Relaxed structures: MgSiO3

In MgSiO3, one Mg atom in 10 was replaced by Ti or Ni. All runs used one cell of 50 atoms, in which the atoms and the lattice relaxed.

Ti substituting for Mg in MgSiO3 (Cmcm), 1 in 10, spin-polarized, relaxed in HSE06:
{"group": "C2", "cell": {"a": 13.423, "b": 9.165, "c": 8.545, "beta": 128.93}, "sites": [["Mg", "2b", 0, 0.4387, 0.5], ["Mg", "4c", 0.0993, 0.9375, 0.4993], ["Mg", "4c", 0.1002, 0.4598, 0.9996], ["Mg", "4c", 0.1988, 0.962, 0.0002], ["Mg", "4c", 0.2001, 0.4383, 0.5008], ["O", "2a", 0, 0.6244, 0], ["O", "2b", 0, 0.7703, 0.5], ["O", "4c", 0.0219, 0.8205, 0.8035], ["O", "4c", 0.0224, 0.5721, 0.3068], ["O", "4c", 0.077, 0.0749, 0.6949], ["O", "4c", 0.0787, 0.3279, 0.1966], ["O", "4c", 0.0996, 0.2717, 0.4992], ["O", "4c", 0.1024, 0.1382, 0.9997], ["O", "4c", 0.1197, 0.076, 0.2989], ["O", "4c", 0.1229, 0.3264, 0.8037], ["O", "4c", 0.1793, 0.8202, 0.1969], ["O", "4c", 0.1794, 0.575, 0.6961], ["O", "4c", 0.2, 0.7719, 0.5], ["O", "4c", 0.2002, 0.6258, 0.0005], ["O", "4c", 0.2202, 0.8266, 0.8038], ["O", "4c", 0.2239, 0.5723, 0.3091], ["Si", "4c", 0.0004, 0.2034, 0.749], ["Si", "4c", 0.0998, 0.6973, 0.2497], ["Si", "4c", 0.0999, 0.6985, 0.7499], ["Si", "4c", 0.1999, 0.1984, 0.7496], ["Si", "4c", 0.2012, 0.2035, 0.2509], ["Ti", "2a", 0, 0.9703, 0]]}

Ti substituting for Mg in MgSiO3 (Cmcm), 1 in 10, spin-polarized, relaxed in PBEsol:
{"group": "C2", "cell": {"a": 13.48, "b": 9.193, "c": 8.574, "beta": 128.97}, "sites": [["Mg", "2b", 0, 0.4392, 0.5], ["Mg", "4c", 0.0989, 0.9378, 0.4984], ["Mg", "4c", 0.1004, 0.4592, 0.9997], ["Mg", "4c", 0.1979, 0.9616, 0.0001], ["Mg", "4c", 0.2003, 0.4388, 0.5014], ["O", "2a", 0, 0.6238, 0], ["O", "2b", 0, 0.7704, 0.5], ["O", "4c", 0.0217, 0.8214, 0.8039], ["O", "4c", 0.0222, 0.5712, 0.3066], ["O", "4c", 0.0769, 0.074, 0.6951], ["O", "4c", 0.0789, 0.3289, 0.1972], ["O", "4c", 0.0998, 0.2718, 0.4996], ["O", "4c", 0.1016, 0.1383, 0.9998], ["O", "4c", 0.119, 0.0747, 0.2972], ["O", "4c", 0.123, 0.3271, 0.8037], ["O", "4c", 0.1787, 0.821, 0.1964], ["O", "4c", 0.1796, 0.5741, 0.6963], ["O", "4c", 0.2, 0.7718, 0.4998], ["O", "4c", 0.2005, 0.6256, 0.0006], ["O", "4c", 0.2201, 0.8273, 0.8039], ["O", "4c", 0.2242, 0.5714, 0.3094], ["Si", "4c", 0.0004, 0.2036, 0.7488], ["Si", "4c", 0.0996, 0.6974, 0.2491], ["Si", "4c", 0.0999, 0.6984, 0.75], ["Si", "4c", 0.2, 0.1982, 0.7497], ["Si", "4c", 0.2014, 0.2038, 0.2512], ["Ti", "2a", 0, 0.9718, 0]]}

Ti substituting for Mg in MgSiO3 (Cmcm), 1 in 10, spin-polarized, relaxed in r2SCAN:
{"group": "C2", "cell": {"a": 13.451, "b": 9.174, "c": 8.559, "beta": 128.95}, "sites": [["Mg", "2b", 0, 0.4391, 0.5], ["Mg", "4c", 0.0991, 0.9379, 0.4989], ["Mg", "4c", 0.1002, 0.4595, 0.9996], ["Mg", "4c", 0.1987, 0.9614, 0.0002], ["Mg", "4c", 0.2002, 0.4388, 0.5011], ["O", "2a", 0, 0.6242, 0], ["O", "2b", 0, 0.7704, 0.5], ["O", "4c", 0.022, 0.8208, 0.8036], ["O", "4c", 0.0224, 0.5718, 0.3068], ["O", "4c", 0.0769, 0.0745, 0.6947], ["O", "4c", 0.0786, 0.3282, 0.1965], ["O", "4c", 0.0996, 0.2719, 0.4992], ["O", "4c", 0.1024, 0.1381, 0.9998], ["O", "4c", 0.1196, 0.0757, 0.2989], ["O", "4c", 0.123, 0.3267, 0.8038], ["O", "4c", 0.1793, 0.8205, 0.1968], ["O", "4c", 0.1794, 0.5746, 0.6959], ["O", "4c", 0.2, 0.772, 0.4999], ["O", "4c", 0.2003, 0.6256, 0.0005], ["O", "4c", 0.2203, 0.8269, 0.804], ["O", "4c", 0.224, 0.572, 0.3093], ["Si", "4c", 0.0004, 0.2034, 0.749], ["Si", "4c", 0.0998, 0.6974, 0.2495], ["Si", "4c", 0.0999, 0.6984, 0.7499], ["Si", "4c", 0.1999, 0.1982, 0.7495], ["Si", "4c", 0.2013, 0.2037, 0.251], ["Ti", "2a", 0, 0.9704, 0]]}

Ti substituting for Mg in MgSiO3 (Cmcm), 1 in 10, spin-polarized, relaxed in r2SCAN+rVV10:
{"group": "C2", "cell": {"a": 13.429, "b": 9.149, "c": 8.544, "beta": 128.96}, "sites": [["Mg", "2b", 0, 0.4396, 0.5], ["Mg", "4c", 0.0991, 0.9384, 0.4988], ["Mg", "4c", 0.1003, 0.459, 0.9997], ["Mg", "4c", 0.1986, 0.9608, 0.0001], ["Mg", "4c", 0.2003, 0.4393, 0.5014], ["O", "2a", 0, 0.6241, 0], ["O", "2b", 0, 0.7705, 0.5], ["O", "4c", 0.0221, 0.8211, 0.8038], ["O", "4c", 0.0225, 0.5714, 0.307], ["O", "4c", 0.0768, 0.0741, 0.6946], ["O", "4c", 0.0786, 0.3285, 0.1963], ["O", "4c", 0.0996, 0.2719, 0.4993], ["O", "4c", 0.1025, 0.1381, 0.9998], ["O", "4c", 0.1197, 0.0753, 0.2991], ["O", "4c", 0.1231, 0.3271, 0.804], ["O", "4c", 0.1792, 0.8208, 0.1966], ["O", "4c", 0.1793, 0.5742, 0.6957], ["O", "4c", 0.2, 0.7721, 0.4998], ["O", "4c", 0.2003, 0.6255, 0.0005], ["O", "4c", 0.2203, 0.8273, 0.8041], ["O", "4c", 0.2241, 0.5716, 0.3094], ["Si", "4c", 0.0004, 0.2035, 0.7489], ["Si", "4c", 0.0997, 0.6974, 0.2494], ["Si", "4c", 0.0999, 0.6984, 0.7499], ["Si", "4c", 0.1999, 0.1982, 0.7496], ["Si", "4c", 0.2013, 0.2037, 0.2511], ["Ti", "2a", 0, 0.9702, 0]]}

Ni substituting for Mg in MgSiO3 (Cmcm), 1 in 10, spin-polarized, relaxed in HSE06:
50
Lattice="6.6914 -4.5563 0.0092 -6.6904 -4.5549 0.0098 -1.3384 4.5696 -6.6745" pbc="T T T"
Si -0.006 0.002 -6.651
Si -2.685 0.005 -6.648
Si 2.679 0.006 -6.649
O -2.684 -3.393 -6.271
O -0.004 -3.392 -6.283
O -1.338 1.149 -6.278
O 1.329 1.15 -6.282
O -4.013 1.164 -6.274
Ni -0.006 2.486 -5.337
O -1.329 -5.19 -4.989
Mg -1.355 -2.17 -4.977
Mg 1.346 -2.17 -4.974
O -2.699 -0.663 -4.986
O -0.003 -0.657 -4.99
O 2.689 -0.664 -4.99
O -5.37 -0.634 -4.997
Mg -4.069 -2.18 -4.926
Mg 4.063 -2.184 -4.928
O -5.329 -3.424 -3.668
O -2.671 -3.416 -3.68
O -0.004 -3.397 -3.677
O 2.665 -3.416 -3.674
O -1.37 1.13 -3.674
Si 1.321 -4.55 -3.299
Si -1.33 -4.549 -3.3
Si -2.682 -0.006 -3.316
Si -0.005 0.034 -3.35
Si 2.676 -0.001 -3.323
O -4.031 -1.145 -2.952
O -1.343 -1.148 -2.954
O 1.339 -1.145 -2.954
O 4.02 -1.145 -2.954
O -0.005 -5.669 -2.911
Mg -1.342 -6.925 -1.67
Mg -5.357 -2.366 -1.696
Mg -0.011 -2.362 -1.715
Mg 2.679 -2.381 -1.681
O -0.003 0.676 -1.664
O -4.01 -3.885 -1.643
O -1.344 -3.884 -1.635
O 1.333 -3.885 -1.638
O 4.007 -3.9 -1.635
Mg -2.674 -2.364 -1.635
O -2.692 -5.691 -0.357
O 2.677 -5.701 -0.351
O -1.329 -1.135 -0.368
O 1.334 -1.127 -0.394
O -0.009 -5.699 -0.344
Si -0.021 -9.076 0.007
Si -4 -4.521 0.003

Ni substituting for Mg in MgSiO3 (Cmcm), 1 in 10, spin-polarized, relaxed in PBEsol:
50
Lattice="6.7192 -4.5707 0.0098 -6.718 -4.569 0.0102 -1.3441 4.5846 -6.6985" pbc="T T T"
Si -2.697 0.002 -6.67
Si -0.007 0.009 -6.667
Si 2.691 0.002 -6.672
O -2.696 -3.395 -6.293
O -0.004 -3.391 -6.308
O -4.029 1.176 -6.295
O -1.342 1.162 -6.301
O 1.333 1.162 -6.305
Ni -0.006 2.514 -5.37
O -1.326 -5.202 -5.01
Mg -4.108 -2.194 -4.95
Mg -1.365 -2.179 -4.99
Mg 1.355 -2.18 -4.987
Mg 4.101 -2.197 -4.952
O -2.717 -0.669 -5.003
O -0.003 -0.66 -5.006
O 2.707 -0.67 -5.008
O -5.4 -0.632 -5.018
O -5.347 -3.431 -3.678
O -2.679 -3.423 -3.691
O -0.004 -3.399 -3.686
O 2.674 -3.423 -3.685
O -1.38 1.138 -3.684
Si -0.005 0.04 -3.367
Si -1.333 -4.562 -3.306
Si 1.325 -4.563 -3.304
Si -2.695 -0.008 -3.327
Si 2.689 -0.004 -3.336
O -4.052 -1.157 -2.963
O -1.35 -1.161 -2.966
O 1.346 -1.157 -2.963
O 4.041 -1.157 -2.966
O -0.005 -5.694 -2.922
Mg -1.349 -6.945 -1.68
Mg -5.378 -2.368 -1.696
Mg -0.012 -2.366 -1.715
Mg 2.691 -2.389 -1.682
O -0.003 0.679 -1.672
O -4.025 -3.897 -1.649
O -1.35 -3.896 -1.637
O 1.338 -3.897 -1.64
O 4.023 -3.915 -1.638
Mg -2.685 -2.367 -1.647
O -2.706 -5.717 -0.357
O -1.331 -1.147 -0.368
O 1.339 -1.135 -0.4
O -0.01 -5.724 -0.342
O 2.689 -5.727 -0.348
Si -0.023 -9.098 0.005
Si -4.014 -4.53 0.001

Ni substituting for Mg in MgSiO3 (Cmcm), 1 in 10, spin-polarized, relaxed in r2SCAN:
50
Lattice="6.7042 -4.5602 0.0087 -6.7033 -4.5589 0.0092 -1.341 4.5728 -6.6845" pbc="T T T"
Si -2.69 0.002 -6.658
Si -0.006 0.003 -6.659
Si 2.684 0.003 -6.66
O -2.689 -3.394 -6.281
O -0.004 -3.392 -6.293
O -4.02 1.167 -6.283
O -1.341 1.152 -6.288
O 1.333 1.153 -6.292
Ni -0.006 2.491 -5.345
O -1.331 -5.194 -4.998
Mg -1.359 -2.176 -4.983
Mg 1.349 -2.176 -4.98
O -2.705 -0.667 -4.994
O -0.003 -0.659 -4.997
O 2.696 -0.668 -4.998
O -5.381 -0.634 -5.006
Mg -4.083 -2.188 -4.938
Mg 4.077 -2.191 -4.94
O -5.339 -3.426 -3.674
O -2.676 -3.418 -3.687
O -0.004 -3.397 -3.683
O 2.67 -3.417 -3.681
O -1.374 1.132 -3.68
Si -0.005 0.036 -3.358
Si -1.332 -4.553 -3.304
Si 1.324 -4.554 -3.303
Si -2.687 -0.007 -3.321
Si 2.682 -0.003 -3.329
O -1.347 -1.153 -2.959
O -4.04 -1.15 -2.956
O 1.342 -1.15 -2.957
O 4.029 -1.15 -2.958
O -0.005 -5.678 -2.917
Mg -1.345 -6.928 -1.675
Mg -5.367 -2.364 -1.696
Mg -0.012 -2.36 -1.715
Mg 2.685 -2.381 -1.682
O -0.003 0.678 -1.667
O -4.017 -3.887 -1.646
O -1.347 -3.886 -1.638
O 1.335 -3.887 -1.64
O 4.014 -3.903 -1.638
Mg -2.679 -2.362 -1.642
O -2.698 -5.699 -0.359
O 2.682 -5.71 -0.352
O -1.331 -1.139 -0.369
O 1.337 -1.131 -0.395
O -0.009 -5.707 -0.345
Si -0.022 -9.081 0.005
Si -4.007 -4.523 0.001

Ni substituting for Mg in MgSiO3 (Cmcm), 1 in 10, spin-polarized, relaxed in r2SCAN+rVV10:
50
Lattice="6.694 -4.5473 0.0076 -6.6931 -4.546 0.008 -1.3389 4.5581 -6.6696" pbc="T T T"
Si -2.686 0.001 -6.645
Si -0.006 0 -6.646
Si 2.68 0.001 -6.647
O -2.686 -3.382 -6.269
O -0.004 -3.38 -6.28
O -4.014 1.166 -6.27
O -1.34 1.15 -6.276
O 1.331 1.15 -6.279
Ni -0.006 2.478 -5.327
O -1.329 -5.181 -4.988
Mg -1.356 -2.175 -4.973
Mg 1.347 -2.175 -4.97
O -2.701 -0.666 -4.984
O -0.003 -0.659 -4.987
O 2.691 -0.668 -4.988
O -5.372 -0.633 -4.995
Mg -4.075 -2.186 -4.932
Mg 4.068 -2.19 -4.934
O -5.332 -3.413 -3.67
O -2.673 -3.405 -3.682
O -0.004 -3.385 -3.678
O 2.666 -3.404 -3.676
O -1.371 1.133 -3.674
Si -0.005 0.036 -3.351
Si -1.331 -4.541 -3.299
Si 1.322 -4.542 -3.297
Si -2.683 -0.007 -3.315
Si 2.677 -0.003 -3.322
O -1.344 -1.153 -2.952
O 4.022 -1.15 -2.951
O -0.005 -5.666 -2.911
O -4.033 -1.15 -2.949
O 1.34 -1.15 -2.95
Mg -1.343 -6.905 -1.673
Mg -5.359 -2.354 -1.691
Mg -0.011 -2.351 -1.708
Mg 2.681 -2.37 -1.678
O -0.003 0.675 -1.663
O -4.011 -3.877 -1.644
O -1.345 -3.876 -1.636
O 1.334 -3.876 -1.638
O 4.008 -3.892 -1.636
Mg -2.676 -2.352 -1.642
O -2.694 -5.687 -0.359
O 2.677 -5.698 -0.354
O -1.329 -1.14 -0.368
O 1.335 -1.131 -0.394
O -0.009 -5.696 -0.347
Si -0.021 -9.056 0.003
Si -4.001 -4.51 0.001
